Relaxed structures: Hg2Zn6S7Se

Biaxial strain was applied to Hg2Zn6S7Se in the (11-20) plane. Positive strain is tensile. The atoms and the rest of the lattice relaxed, so that the only stress is the imposed one.

Hg2Zn6S7Se (P3m1), -2% biaxial strain in the (11-20) plane, relaxed in PBE (GPAW):
{"group": "Cm", "cell": {"a": 6.71, "b": 4.029, "c": 25.633, "beta": 90.0}, "sites": [["Hg", "2a", 0.1591, 0.5, 0.8799], ["Hg", "2a", 0.3412, 0, 0.3748], ["S", "2a", 0.1567, 0.5, 0.9785], ["S", "2a", 0.1617, 0.5, 0.7197], ["S", "2a", 0.1832, 0.5, 0.3324], ["S", "2a", 0.317, 0, 0.8375], ["S", "2a", 0.3388, 0, 0.2147], ["S", "2a", 0.3431, 0, 0.4735], ["S", "2a", 0.498, 0.5, 0.0965], ["Se", "2a", 0.0021, 0, 0.5957], ["Zn", "2a", 0.0053, 0, 0.5003], ["Zn", "2a", 0.1631, 0.5, 0.6291], ["Zn", "2a", 0.1766, 0.5, 0.2418], ["Zn", "2a", 0.3239, 0, 0.7468], ["Zn", "2a", 0.3358, 0, 0.1238], ["Zn", "2a", 0.4945, 0.5, 0.0055]]}

Hg2Zn6S7Se (P3m1), -1% biaxial strain in the (11-20) plane, relaxed in PBE (GPAW):
{"group": "Cm", "cell": {"a": 6.779, "b": 3.99, "c": 25.895, "beta": 90.0}, "sites": [["Hg", "2a", 0.1623, 0.5, 0.8801], ["Hg", "2a", 0.3379, 0, 0.3751], ["S", "2a", 0.1618, 0.5, 0.9782], ["S", "2a", 0.1637, 0.5, 0.7194], ["S", "2a", 0.1753, 0.5, 0.3322], ["S", "2a", 0.3248, 0, 0.8372], ["S", "2a", 0.3365, 0, 0.2144], ["S", "2a", 0.3382, 0, 0.4732], ["S", "2a", 0.4992, 0.5, 0.0962], ["Se", "2a", 0.0008, 0, 0.5955], ["Zn", "2a", 0.0028, 0, 0.5005], ["Zn", "2a", 0.1647, 0.5, 0.6294], ["Zn", "2a", 0.1719, 0.5, 0.2421], ["Zn", "2a", 0.3282, 0, 0.7471], ["Zn", "2a", 0.3347, 0, 0.1241], ["Zn", "2a", 0.4972, 0.5, 0.0057]]}

Hg2Zn6S7Se (P3m1), +1% biaxial strain in the (11-20) plane, relaxed in PBE (GPAW):
{"group": "Cm", "cell": {"a": 6.915, "b": 3.919, "c": 26.418, "beta": 90.0}, "sites": [["Hg", "2a", 0.1704, 0.5, 0.6246], ["Hg", "2a", 0.3297, 0, 0.1196], ["S", "2a", 0.1594, 0.5, 0.1631], ["S", "2a", 0.1695, 0.5, 0.786], ["S", "2a", 0.1706, 0.5, 0.5274], ["S", "2a", 0.3294, 0, 0.0224], ["S", "2a", 0.3307, 0, 0.281], ["S", "2a", 0.3407, 0, 0.6681], ["S", "2a", 0.4995, 0.5, 0.9043], ["Se", "2a", 0.0006, 0, 0.4048], ["Zn", "2a", 0.0021, 0, 0.499], ["Zn", "2a", 0.1621, 0.5, 0.2523], ["Zn", "2a", 0.168, 0.5, 0.8755], ["Zn", "2a", 0.3315, 0, 0.3702], ["Zn", "2a", 0.338, 0, 0.7573], ["Zn", "2a", 0.4979, 0.5, 0.9939]]}

Hg2Zn6S7Se (P3m1), +2% biaxial strain in the (11-20) plane, relaxed in PBE (GPAW):
{"group": "Cm", "cell": {"a": 6.984, "b": 3.889, "c": 26.68, "beta": 90.0}, "sites": [["Hg", "2a", 0.1733, 0.5, 0.6245], ["Hg", "2a", 0.3269, 0, 0.1196], ["S", "2a", 0.1532, 0.5, 0.1632], ["S", "2a", 0.172, 0.5, 0.7862], ["S", "2a", 0.1737, 0.5, 0.5276], ["S", "2a", 0.3264, 0, 0.0227], ["S", "2a", 0.3282, 0, 0.2812], ["S", "2a", 0.3469, 0, 0.6682], ["S", "2a", 0.4993, 0.5, 0.9045], ["Se", "2a", 0.0009, 0, 0.405], ["Zn", "2a", 0.0036, 0, 0.4988], ["Zn", "2a", 0.158, 0.5, 0.2521], ["Zn", "2a", 0.1694, 0.5, 0.8753], ["Zn", "2a", 0.3295, 0, 0.3701], ["Zn", "2a", 0.3422, 0, 0.7571], ["Zn", "2a", 0.4965, 0.5, 0.9937]]}

Hg2Zn6S7Se (P3m1), +2% biaxial strain in the (11-20) plane, other dimensions held, relaxed in PBE (GPAW):
{"group": "Cm", "cell": {"a": 6.984, "b": 3.953, "c": 26.68, "beta": 90.0}, "sites": [["Hg", "2a", 0.1702, 0.5, 0.6249], ["Hg", "2a", 0.3299, 0, 0.12], ["S", "2a", 0.1595, 0.5, 0.1629], ["S", "2a", 0.1694, 0.5, 0.7859], ["S", "2a", 0.1704, 0.5, 0.5275], ["S", "2a", 0.3297, 0, 0.0226], ["S", "2a", 0.3307, 0, 0.281], ["S", "2a", 0.3406, 0, 0.6679], ["S", "2a", 0.4996, 0.5, 0.9044], ["Se", "2a", 0.0005, 0, 0.4047], ["Zn", "2a", 0.002, 0, 0.499], ["Zn", "2a", 0.1623, 0.5, 0.2522], ["Zn", "2a", 0.168, 0.5, 0.8754], ["Zn", "2a", 0.3314, 0, 0.3702], ["Zn", "2a", 0.3378, 0, 0.7571], ["Zn", "2a", 0.498, 0.5, 0.9939]]}
